Computed properties of Pt3Zn2Al (Cmmm)

Pt3Zn2Al was derived from Au3Zn2Al (Cmmm) by replacing Au by Cu, then replacing Cu by Pt.

We optimised the atoms and lattice with plane-wave r2SCAN in our DFT code, keeping the symmetry. For comparison we relaxed it with the hybrid HSE06 (our DFT code), the machine-learned potential PET-OMat-S and SOGGA (VASP).

Computing times, on virtual CPUs of a shared AMD EPYC server
Method | k-points | One run
r2SCAN (our DFT code) | 9×9×13 | 70 s on 1 CPU
SOGGA (VASP) | 9×9×13 | not given
r2SCAN (our DFT code, second run) | 9×9×13 | 54 s on 1 CPU
HSE06 (our DFT code) | 7×7×11 | 40 s on 6 CPUs
PET-OMat-S | n/a | under 1 s on 1 CPU
One run is the wall time to compute the 6-atom cell from scratch, at fixed geometry with those k-points, plus any analysis of its bands, orbitals and charges, which differs between methods.

A machine-learned potential finds that this structure, once disturbed, distorts and gains at least 15 meV per atom. HSE06 tends to make a metal's bands too wide and its moments too large, so a GGA is often nearer to measurement. SOGGA is a GGA for solids, which keeps the gradient expansion to second order. The density of states is a broadened average over interpolated bands, and can be 20% or more from the value at the Fermi level itself.

The crystal is orthorhombic (Cmmm). Its primitive cell in JSON:
{"lattice_angstrom": [[2.2302, -6.7531, 0.0], [2.2302, 6.7531, 0.0], [0.0, 0.0, 2.8451]], "species": ["Al", "Zn", "Zn", "Pt", "Pt", "Pt"], "fractional": [[0.5, 0.5, 0.5], [0.8278, 0.1722, 0.5], [0.1722, 0.8278, 0.5], [0.0, 0.0, 0.0], [0.6575, 0.3425, 0.0], [0.3425, 0.6575, 0.0]]}

Property | Method and value
Formation energy (eV/atom) | r2SCAN gives −0.758, HSE06 gives −0.869, PET-OMat-S gives −0.702, SOGGA gives −0.687
Volume per atom (Å³) | r2SCAN gives 14.28, HSE06 gives 14.38, PET-OMat-S gives 14.71, SOGGA gives 13.99
Density of states at E_F (states/eV per atom) | r2SCAN gives 0.26, HSE06 gives 0.21, SOGGA gives 0.27
Highest phonon at Γ (cm⁻¹) | r2SCAN gives 337, HSE06 gives 349, PET-OMat-S gives 323

It has no band gap in r2SCAN. It has none in HSE06 either.

At 0 K, r2SCAN finds it unstable, with imaginary vibration at the zone centre (down to 46i cm⁻¹).